Tetragonal CaSc2Se4 from first principles

This crystal was modelled from CaAl2Se4 (I422) by replacing Al by Sc.

We optimised the atoms and lattice with plane-wave r2SCAN in our DFT code, keeping the symmetry. We then ran the hybrid HSE06 (VASP) on the result. For comparison we relaxed it with PBEsol (our DFT code) and the machine-learned potential PET-OMAD-S.

Computing times, on virtual CPUs of a shared AMD EPYC server
Method | k-points | One run
r2SCAN (our DFT code) | 5×5×5 | 44 s on 1 CPU
PBEsol (our DFT code) | 5×5×5 | 25 s on 1 CPU
HLE17 (VASP) | 5×5×5 | not given
HSE06 (VASP) | 3×3×3 | not given
DD-r2SCANH (VASP) | 3×3×3 | not given
PET-OMAD-S | n/a | under 1 s on 1 CPU
One run is the wall time to compute the 7-atom cell from scratch, at fixed geometry with those k-points, plus any analysis of its bands, orbitals and charges, which differs between methods. One run of DD-r2SCANH (VASP) leaves out the run for its permittivity.

A machine-learned potential finds that this structure, once disturbed, distorts and gains at least 92 meV per atom.

The crystal is tetragonal (I422). Its primitive cell in POSCAR format:
CaSc2Se4
1.0
-3.7681 3.7681 3.4051
3.7681 -3.7681 3.4051
3.7681 3.7681 -3.4051
Sc Ca Se
2 1 4
Direct
0.5 0 0.5
0 0.5 0.5
0 0 0
0.9317 0.4317 0.8634
0.4317 0.5683 0.5
0.5683 0.0683 0.1366
0.0683 0.9317 0.5

At 0 K, r2SCAN finds a vibration that is very soft or unstable, though LDA in the program VASP finds no imaginary vibration at the zone centre.

Property | r2SCAN | HSE06 | PBEsol | PET-OMAD-S
Band gap (eV) | 1.57 | 2.16 | 1.05 | n/a
Formation energy (eV/atom) | −1.775 | n/a | −1.520 | −1.529
Volume per atom (Å³) | 27.63 | n/a | 26.00 | 25.79
Harmonic-mean electron mass (m_e) | 1.026 | n/a | 1.000 | n/a
Harmonic-mean hole mass (m_e) | 0.90 | n/a | 0.88 | n/a
Mean electronic permittivity | 6.27 | n/a | n/a | n/a
Highest TO phonon at Γ (cm⁻¹) | 331 | n/a | 318 | 312

In r2SCAN the gap is direct; the valence edge is mainly Se p; the conduction edge is mainly Sc d.